Trigonal Cr10FeSb6 from first principles

The starting structure is that of Ti10CuSn6 (P-31m), with Cu replaced by Fe, Ti replaced by Cr, and Sn replaced by Sb.

Method
VASP relaxed the atoms and the lattice in PBE, with PBE PAW potentials (Cr_pv, Fe_pv, Sb), a 520 eV cutoff, Gaussian smearing of 0.1 eV and 4×4×5 k-points along the computed cell's own vectors. The spins are collinear and spin–orbit coupling is left out, so no moment has an orbital part. An atom's moment is the part within a sphere round it, so the atoms' moments needn't add up to the cell's. In a test, such moments on V to Ni lay typically 0.2 to 0.4 μB from measured ordered moments. In a test, a search of spin orders like the one below ended with antiparallel spins for three in four known antiferromagnets, and with parallel ones for seven in eight ferromagnets.

Computing times, on virtual CPUs of a shared Intel Xeon server
Method | k-points | Work | Runs | Total CPU time
PBE (VASP) | 4×4×5 | 1 cell of 17 atoms, relaxed | 23 | 11 h
A total includes any relaxation, mostly from another method's geometry, and further runs for band edges, spin states, other properties or references, whose cells and meshes can differ.

A machine-learned potential finds that the relaxed structure, once disturbed, distorts and gains about 18 meV per atom or more. The PBE formation energy is against the pure elements, each relaxed by the same method, and has no fitted corrections. In a test on known compounds, such values lay typically 0.05 eV per atom from measured enthalpies, and over 0.18 in one case of ten.

Structure
The crystal is trigonal (P-31m). Its 17-atom cell in extended XYZ format, in Å:
17
Lattice="7.9348 0 0 -3.9674 6.8717 0 0 0 5.4401" pbc="T T T"
Cr 3.967 2.291 2.72
Cr 0 4.581 2.72
Cr 0 4.581 0
Cr 3.967 2.291 0
Cr 2.601 4.504 1.353
Cr 2.734 0 1.353
Cr -1.367 2.367 1.353
Cr 1.367 2.367 4.087
Cr 5.201 0 4.087
Cr -2.601 4.504 4.087
Fe 0 0 2.72
Sb 1.27 2.2 1.382
Sb 5.395 0 1.382
Sb -2.697 4.672 1.382
Sb 2.697 4.672 4.058
Sb 2.54 0 4.058
Sb -1.27 2.2 4.058

Spin moments in μB, in the same order of atoms:
PBE: 2.59 2.59 −3.15 −3.15 2.76 2.76 2.76 2.76 2.76 2.76 −2.64 −0.08 −0.08 −0.08 −0.08 −0.08 −0.08

Results
Property | Method and value
Net spin moment of the 17-atom cell | PBE gives 13.43 μB
Formation energy | PBE gives 0.382 eV/atom
Volume | PBE gives 17.45 Å³ per atom

In PBE the state given has antiparallel spins that don't cancel, and no gap or one of under 0.1 eV. Its spins started with sizes of 3 μB on Cr and 3 μB on Fe. The crystal was first relaxed from a start with parallel spins, and two other patterns of signs were then tried at that geometry. The lower lay 2 meV per atom of Cr or Fe below the first state, so it was relaxed in its turn and is the one given. The first had parallel spins, with a net moment of 22.72 μB for this cell. So small a difference leaves the true order open. The relaxation kept the symmetry of the atoms and their starting spins. Any distortions of under 0.02 Å were then averaged out.

As the formation energy is positive, the crystal is unstable against its elements in this method.